NaLiBa2Sb2 (P-62m)

NaLiBa2Sb2 was modelled from NaLiBa2Bi2 (P-62m; itself made from NaBaBi by substitution) by replacing Bi by Sb.

Method
VASP relaxed the cell in PBE, with PBE PAW potentials (Li_sv, Na_pv, Sb, Ba_sv), a 520 eV cutoff, Gaussian smearing of 0.02 eV. That geometry also served for the hybrid HSE06@PBE (GPAW) and r2SCAN (GPAW). A copy was also relaxed with the machine-learned potential PET-OMat-S.

Computing times, on virtual CPUs of a shared server
Method | k-points | One run
PBE (VASP) | 3×3×2 | not given
r2SCAN (GPAW) | 3×3×2 | 28 min on 8 CPUs
HSE06@PBE (GPAW) | 2×2×1 | 78 s on 6 CPUs
PET-OMat-S | n/a | under 1 s on 1 CPU
One run is the wall time to compute the 18-atom cell from scratch, at fixed geometry with those k-points, plus any analysis of its bands, orbitals and charges, which differs between methods.

Properties
Property | Method and value
Band gap (eV) | PBE gives 0.72, HSE06@PBE gives 1.39, r2SCAN gives 1.08
Formation energy (eV/atom) | PBE gives −0.875, PET-OMat-S gives −0.869
Volume per atom (Å³) | PBE gives 34.39, PET-OMat-S gives 34.43
Bulk modulus (GPa) | PET-OMat-S gives 28
Harmonic-mean electron mass (m_e) | PBE gives 0.265
Harmonic-mean hole mass (m_e) | PBE gives 0.22

In PBE the gap is direct; the valence edge is mainly Sb p; the conduction edge is mainly Ba d.

Stability
At 0 K, PET-OMat-S finds no imaginary vibration in a supercell of 72 atoms.

Structure
data_NaLiBa2Sb2
_symmetry_space_group_name_H-M 'P-62m'
_symmetry_Int_Tables_number 189
_cell_length_a 8.427
_cell_length_b 8.427
_cell_length_c 10.064
_cell_angle_alpha 90
_cell_angle_beta 90
_cell_angle_gamma 120
loop_
_atom_site_label
_atom_site_fract_x
_atom_site_fract_y
_atom_site_fract_z
Li1 0 0.7683 0
Na1 0 0.7606 0.5
Ba1 0 0.4188 0.245
Sb1 0 0 0.2298
Sb2 0.3333 0.6667 0
Sb3 0.3333 0.6667 0.5